Relaxed structures: N3Cl

Hydrostatic pressure was applied to N3Cl. The atoms and the lattice relaxed at each pressure.

N3Cl (Cmc21), relaxed in LDA (CP2K):
{"group": "Cmc2_1", "cell": {"a": 5.354, "b": 11.198, "c": 3.959}, "sites": [["Cl", "4a", 0, 0.4006, 0.5315], ["N", "4a", 0, 0.0895, 0.472], ["N", "4a", 0, 0.1813, 0.6014], ["N", "4a", 0, 0.2723, 0.7824]]}

N3Cl (Cmc21), at 2 GPa, relaxed in rVV10 (our DFT code):
{"group": "Cmc2_1", "cell": {"a": 5.369, "b": 11.315, "c": 3.908}, "sites": [["Cl", "4a", 0, 0.3989, 0.5297], ["N", "4a", 0, 0.0897, 0.4666], ["N", "4a", 0, 0.1793, 0.6004], ["N", "4a", 0, 0.2687, 0.7907]]}

N3Cl (Cmc21), at 2 GPa, relaxed in r2SCAN+D3(BJ) (our DFT code):
{"group": "Cmc2_1", "cell": {"a": 5.344, "b": 11.335, "c": 3.924}, "sites": [["Cl", "4a", 0, 0.3961, 0.532], ["N", "4a", 0, 0.0914, 0.4693], ["N", "4a", 0, 0.1799, 0.6], ["N", "4a", 0, 0.2687, 0.786]]}

N3Cl (Cmc21), at 4 GPa, relaxed in rVV10 (our DFT code):
{"group": "Cmc2_1", "cell": {"a": 5.238, "b": 11.193, "c": 3.79}, "sites": [["Cl", "4a", 0, 0.3999, 0.5286], ["N", "4a", 0, 0.088, 0.4618], ["N", "4a", 0, 0.1784, 0.6001], ["N", "4a", 0, 0.2685, 0.7969]]}

N3Cl (Cmc21), at 4 GPa, relaxed in r2SCAN+D3(BJ) (our DFT code):
{"group": "Cmc2_1", "cell": {"a": 5.215, "b": 11.19, "c": 3.788}, "sites": [["Cl", "4a", 0, 0.3976, 0.5312], ["N", "4a", 0, 0.0894, 0.4636], ["N", "4a", 0, 0.1789, 0.5995], ["N", "4a", 0, 0.2685, 0.793]]}

N3Cl (Cmc21), at 8 GPa, relaxed in HSE06+D3 (VASP):
{"group": "Cmc2_1", "cell": {"a": 5.101, "b": 11.007, "c": 3.675}, "sites": [["Cl", "4a", 0, 0.3982, 0.5329], ["N", "4a", 0, 0.0875, 0.46], ["N", "4a", 0, 0.1784, 0.6], ["N", "4a", 0, 0.27, 0.7944]]}

N3Cl (Cmc21), at 8 GPa, relaxed in rVV10 (our DFT code):
{"group": "Cmc2_1", "cell": {"a": 5.067, "b": 11.029, "c": 3.64}, "sites": [["Cl", "4a", 0, 0.4014, 0.5271], ["N", "4a", 0, 0.0858, 0.4556], ["N", "4a", 0, 0.1774, 0.5997], ["N", "4a", 0, 0.2684, 0.805]]}

N3Cl (Cmc21), at 8 GPa, relaxed in r2SCAN+D3(BJ) (our DFT code):
{"group": "Cmc2_1", "cell": {"a": 5.045, "b": 11.004, "c": 3.626}, "sites": [["Cl", "4a", 0, 0.3995, 0.5298], ["N", "4a", 0, 0.087, 0.4569], ["N", "4a", 0, 0.1778, 0.599], ["N", "4a", 0, 0.2685, 0.8016]]}

N3Cl (Cmc21), at 8 GPa, relaxed in LDA (CP2K):
{"group": "Cmc2_1", "cell": {"a": 4.928, "b": 10.823, "c": 3.52}, "sites": [["Cl", "4a", 0, 0.4035, 0.5286], ["N", "4a", 0, 0.0839, 0.452], ["N", "4a", 0, 0.1781, 0.5996], ["N", "4a", 0, 0.2707, 0.8071]]}
